Relaxed structures: LaNiO4

A uniaxial stress strained LaNiO4 along [001]. Positive strain is tensile. Indices refer to the conventional cell of the ordered crystal (P-1). The atoms and the rest of the lattice relaxed, so that the only stress is the imposed one.

LaNiO4 (P-1), spin-polarized, relaxed in HSE06:
{"group": "P-1", "cell": {"a": 3.983, "b": 4.024, "c": 5.754, "alpha": 71.45, "beta": 74.39, "gamma": 63.47}, "sites": [["La", "1a", 0, 0, 0], ["Ni", "1h", 0.5, 0.5, 0.5], ["O", "2i", 0.0053, 0.8373, 0.4715], ["O", "2i", 0.3797, 0.3939, 0.83]]}

LaNiO4 (P-1), spin-polarized, relaxed in HISS:
{"group": "P-1", "cell": {"a": 3.966, "b": 4.01, "c": 5.748, "alpha": 71.54, "beta": 74.38, "gamma": 63.4}, "sites": [["La", "1a", 0, 0, 0], ["Ni", "1h", 0.5, 0.5, 0.5], ["O", "2i", 0.0058, 0.8383, 0.4721], ["O", "2i", 0.3803, 0.3952, 0.8283]]}

LaNiO4 (P-1), -2% uniaxial strain along [001], spin-polarized, relaxed in PBEsol:
{"group": "P-1", "cell": {"a": 3.938, "b": 3.944, "c": 5.709, "alpha": 106.7, "beta": 90.91, "gamma": 114.72}, "sites": [["La", "1a", 0, 0, 0], ["Ni", "1f", 0.5, 0, 0.5], ["O", "2i", 0.0374, 0.6985, 0.5485], ["O", "2i", 0.3764, 0.7475, 0.1676]]}

LaNiO4 (P-1), -2% uniaxial strain along [001], spin-polarized, relaxed in HSE06:
{"group": "P-1", "cell": {"a": 4.022, "b": 4.024, "c": 5.736, "alpha": 69.8, "beta": 73.4, "gamma": 63.26}, "sites": [["La", "1a", 0, 0, 0], ["Ni", "1h", 0.5, 0.5, 0.5], ["O", "2i", 0.0066, 0.8353, 0.4743], ["O", "2i", 0.3827, 0.3943, 0.8333]]}

LaNiO4 (P-1), -2% uniaxial strain along [001], spin-polarized, relaxed in HISS:
{"group": "P-1", "cell": {"a": 4.006, "b": 4.007, "c": 5.737, "alpha": 69.75, "beta": 73.38, "gamma": 63.21}, "sites": [["La", "1a", 0, 0, 0], ["Ni", "1h", 0.5, 0.5, 0.5], ["O", "2i", 0.008, 0.8368, 0.4739], ["O", "2i", 0.383, 0.3963, 0.8314]]}

LaNiO4 (P-1), -1% uniaxial strain along [001], spin-polarized, relaxed in PBEsol:
{"group": "P-1", "cell": {"a": 3.922, "b": 3.944, "c": 5.767, "alpha": 107.44, "beta": 90.39, "gamma": 114.68}, "sites": [["La", "1a", 0, 0, 0], ["Ni", "1f", 0.5, 0, 0.5], ["O", "2i", 0.0352, 0.6988, 0.548], ["O", "2i", 0.3749, 0.7505, 0.1685]]}

LaNiO4 (P-1), -1% uniaxial strain along [001], spin-polarized, relaxed in HSE06:
{"group": "P-1", "cell": {"a": 4.002, "b": 4.023, "c": 5.747, "alpha": 70.58, "beta": 73.9, "gamma": 63.38}, "sites": [["La", "1a", 0, 0, 0], ["Ni", "1h", 0.5, 0.5, 0.5], ["O", "2i", 0.0061, 0.8366, 0.4724], ["O", "2i", 0.3811, 0.3944, 0.8316]]}

LaNiO4 (P-1), -1% uniaxial strain along [001], spin-polarized, relaxed in HISS:
{"group": "P-1", "cell": {"a": 3.986, "b": 4.009, "c": 5.74, "alpha": 70.62, "beta": 73.86, "gamma": 63.31}, "sites": [["La", "1a", 0, 0, 0], ["Ni", "1h", 0.5, 0.5, 0.5], ["O", "2i", 0.0068, 0.8374, 0.4732], ["O", "2i", 0.3818, 0.3955, 0.8299]]}

LaNiO4 (P-1), +1% uniaxial strain along [001], spin-polarized, relaxed in PBEsol:
{"group": "P-1", "cell": {"a": 3.89, "b": 3.939, "c": 5.883, "alpha": 71.19, "beta": 89.47, "gamma": 65.44}, "sites": [["La", "1a", 0, 0, 0], ["Ni", "1f", 0.5, 0, 0.5], ["O", "2i", 0.0319, 0.3004, 0.5479], ["O", "2i", 0.3719, 0.2441, 0.1706]]}

LaNiO4 (P-1), +1% uniaxial strain along [001], spin-polarized, relaxed in HSE06:
{"group": "P-1", "cell": {"a": 3.967, "b": 4.024, "c": 5.762, "alpha": 72.24, "beta": 74.83, "gamma": 63.53}, "sites": [["La", "1a", 0, 0, 0], ["Ni", "1h", 0.5, 0.5, 0.5], ["O", "2i", 0.0043, 0.838, 0.4706], ["O", "2i", 0.3785, 0.3936, 0.8285]]}

LaNiO4 (P-1), +1% uniaxial strain along [001], spin-polarized, relaxed in HISS:
{"group": "P-1", "cell": {"a": 3.95, "b": 4.01, "c": 5.756, "alpha": 72.27, "beta": 74.78, "gamma": 63.48}, "sites": [["La", "1a", 0, 0, 0], ["Ni", "1h", 0.5, 0.5, 0.5], ["O", "2i", 0.005, 0.8388, 0.4714], ["O", "2i", 0.3791, 0.3949, 0.8268]]}

LaNiO4 (P-1), +2% uniaxial strain along [001], spin-polarized, relaxed in PBEsol:
{"group": "P-1", "cell": {"a": 3.875, "b": 3.936, "c": 5.933, "alpha": 70.75, "beta": 75.02, "gamma": 65.5}, "sites": [["La", "1a", 0, 0, 0], ["Ni", "1h", 0.5, 0.5, 0.5], ["O", "2i", 0.0303, 0.8477, 0.4522], ["O", "2i", 0.3705, 0.4133, 0.8283]]}

LaNiO4 (P-1), +2% uniaxial strain along [001], spin-polarized, relaxed in r2SCAN (doubtful: this method may have relaxed the cell to another structure than the given one):
{"group": "P-1", "cell": {"a": 3.967, "b": 4.036, "c": 5.663, "alpha": 74.23, "beta": 75.03, "gamma": 63.73}, "sites": [["La", "1a", 0, 0, 0], ["Ni", "1h", 0.5, 0.5, 0.5], ["O", "2i", 0.0033, 0.1708, 0.5179], ["O", "2i", 0.3818, 0.384, 0.8308]]}

LaNiO4 (P-1), +2% uniaxial strain along [001], spin-polarized, relaxed in HSE06:
{"group": "P-1", "cell": {"a": 3.951, "b": 4.024, "c": 5.773, "alpha": 73.04, "beta": 75.26, "gamma": 63.59}, "sites": [["La", "1a", 0, 0, 0], ["Ni", "1h", 0.5, 0.5, 0.5], ["O", "2i", 0.0033, 0.8385, 0.4698], ["O", "2i", 0.3772, 0.3935, 0.827]]}

LaNiO4 (P-1), +2% uniaxial strain along [001], spin-polarized, relaxed in HISS:
{"group": "P-1", "cell": {"a": 3.933, "b": 4.009, "c": 5.769, "alpha": 73.05, "beta": 75.22, "gamma": 63.56}, "sites": [["La", "1a", 0, 0, 0], ["Ni", "1h", 0.5, 0.5, 0.5], ["O", "2i", 0.0043, 0.8395, 0.4703], ["O", "2i", 0.3778, 0.3951, 0.8253]]}

LaNiO4 (P-1), +2% uniaxial strain along [001], other dimensions held, spin-polarized, relaxed in PBEsol:
{"group": "P-1", "cell": {"a": 3.905, "b": 3.949, "c": 5.944, "alpha": 71.53, "beta": 89.93, "gamma": 65.46}, "sites": [["La", "1a", 0, 0, 0], ["Ni", "1f", 0.5, 0, 0.5], ["O", "2i", 0.04, 0.3003, 0.5526], ["O", "2i", 0.3693, 0.2458, 0.1726]]}

LaNiO4 (P-1), +2% uniaxial strain along [001], other dimensions held, spin-polarized, relaxed in HSE06:
{"group": "P-1", "cell": {"a": 3.984, "b": 4.037, "c": 5.814, "alpha": 72.5, "beta": 74.61, "gamma": 63.49}, "sites": [["La", "1a", 0, 0, 0], ["Ni", "1h", 0.5, 0.5, 0.5], ["O", "2i", 0.0064, 0.8384, 0.4696], ["O", "2i", 0.3771, 0.3949, 0.827]]}

LaNiO4 (P-1), +2% uniaxial strain along [001], other dimensions held, spin-polarized, relaxed in HISS:
{"group": "P-1", "cell": {"a": 3.966, "b": 4.017, "c": 5.823, "alpha": 72.36, "beta": 74.62, "gamma": 63.5}, "sites": [["La", "1a", 0, 0, 0], ["Ni", "1h", 0.5, 0.5, 0.5], ["O", "2i", 0.008, 0.8399, 0.4688], ["O", "2i", 0.3774, 0.3975, 0.8249]]}
